Relaxed structures: N

The crystal structure of N was changed from R-3c to P213, Pa-3, P42/mnm or P63/mmc. The composition was held, and the atoms and the lattice relaxed within each structure's symmetry.

N (R-3c), relaxed in rev-vdW-DF2 (Quantum ESPRESSO) (doubtful: two programs disagree under rev-vdW-DF2):
{"group": "R-3c", "cell": {"a": 9.477, "c": 12.956}, "sites": [["N", "12c", 0, 0, 0.0428], ["N", "36f", 0.0552, 0.2672, 0.2254]]}

N (Pa-3), started as P213, relaxed in LDA (VASP):
{"group": "Pa-3", "cell": {"a": 5.151}, "sites": [["N", "8c", 0.0619, 0.0619, 0.0619]]}

N (P42/mnm), relaxed in rev-vdW-DF2 (Quantum ESPRESSO) (doubtful: two programs disagree under rev-vdW-DF2):
{"group": "P4_2/mnm", "cell": {"a": 4.004, "c": 5.242}, "sites": [["N", "4f", 0.0979, 0.0979, 0]]}

N (P42/mnm), relaxed in LDA (VASP):
{"group": "P4_2/mnm", "cell": {"a": 3.651, "c": 4.933}, "sites": [["N", "4f", 0.1071, 0.1071, 0]]}

N (P42/mnm), relaxed in vdW-DF-cx (SIESTA):
{"group": "P4_2/mnm", "cell": {"a": 4.068, "c": 5.124}, "sites": [["N", "4f", 0.0987, 0.0987, 0]]}

N (P63/mmc), relaxed in LDA (VASP):
{"group": "P6_3/mmc", "cell": {"a": 3.472, "c": 6.731}, "sites": [["N", "4f", "1/3", "2/3", 0.1678]]}

N (P63/mmc), relaxed in vdW-DF-cx (SIESTA):
{"group": "P6_3/mmc", "cell": {"a": 3.583, "c": 7.587}, "sites": [["N", "4f", "1/3", "2/3", 0.1752]]}
